Relaxed structures: Cd3ZnCl8

In a sheet of Cd3ZnCl8, every Cl atom was replaced by F, Br or I. Each began in the structure of Cd3ZnCl8, and the atoms and the in-plane lattice relaxed within its symmetry.

A sheet of Cd3ZnCl8, relaxed in LDA (GPAW):
12
Lattice="3.6686 0 0 0 12.7704 0 0 0 15.9749" pbc="T T F"
Cl 0 10.638 6.497
Cl 1.834 1.133 6.571
Cl 0 4.406 6.644
Cl 1.834 7.298 6.612
Cd 1.834 9.51 7.912
Cd 0 0 7.987
Zn 0 6.385 7.987
Cd 1.834 3.261 8.062
Cl 0 8.365 9.331
Cl 1.834 5.472 9.363
Cl 1.834 11.638 9.404
Cl 0 2.132 9.478

A sheet of Cd3ZnF8, relaxed in LDA (GPAW):
12
Lattice="3.3264 0 0 0 11.5794 0 0 0 15.4956" pbc="T T F"
F 0 9.631 6.68
F 1.663 1.056 6.781
F 0 4.047 6.845
F 1.663 6.568 6.765
Cd 1.663 8.578 7.645
Cd 0 0 7.748
Zn 0 5.79 7.748
Cd 1.663 3.002 7.851
F 1.663 5.012 8.731
F 0 7.532 8.65
F 1.663 10.523 8.715
F 0 1.948 8.816

A sheet of Cd3ZnBr8, relaxed in LDA (GPAW):
12
Lattice="3.8331 0 0 0 13.3417 0 0 0 16.2319" pbc="T T F"
Br 0 11.115 6.514
Br 1.917 1.168 6.574
Br 0 4.578 6.645
Br 1.917 7.649 6.631
Cd 0 0 8.116
Zn 0 6.671 8.116
Cd 1.917 9.953 8.057
Cd 1.917 3.389 8.175
Br 1.917 5.693 9.601
Br 0 8.763 9.587
Br 0 2.227 9.717
Br 1.917 12.174 9.658

A sheet of Cd3ZnI8, relaxed in LDA (GPAW):
12
Lattice="4.1023 0 0 0 14.2364 0 0 0 16.5125" pbc="T T F"
I 0 11.86 6.521
I 2.051 1.231 6.567
I 0 4.861 6.635
I 2.051 8.195 6.63
Cd 2.051 10.638 8.21
Cd 0 0 8.256
Cd 2.051 3.598 8.302
Zn 0 7.118 8.256
I 2.051 6.041 9.882
I 0 9.375 9.878
I 2.051 13.005 9.945
I 0 2.376 9.991

A sheet of Cd3ZnBr8, held on the lattice of Cd3ZnCl8, relaxed in LDA (GPAW):
12
Lattice="3.6682 0 0 0 12.7702 0 0 0 15.9749" pbc="T T F"
Br 1.834 1.099 6.338
Br 0 10.64 6.312
Br 0 4.371 6.412
Br 1.834 7.343 6.461
Cd 0 0 7.987
Cd 1.834 3.216 8.008
Zn 0 6.385 7.987
Cd 1.834 9.554 7.967
Br 1.834 5.427 9.513
Br 0 8.399 9.563
Br 1.834 11.671 9.637
Br 0 2.13 9.663
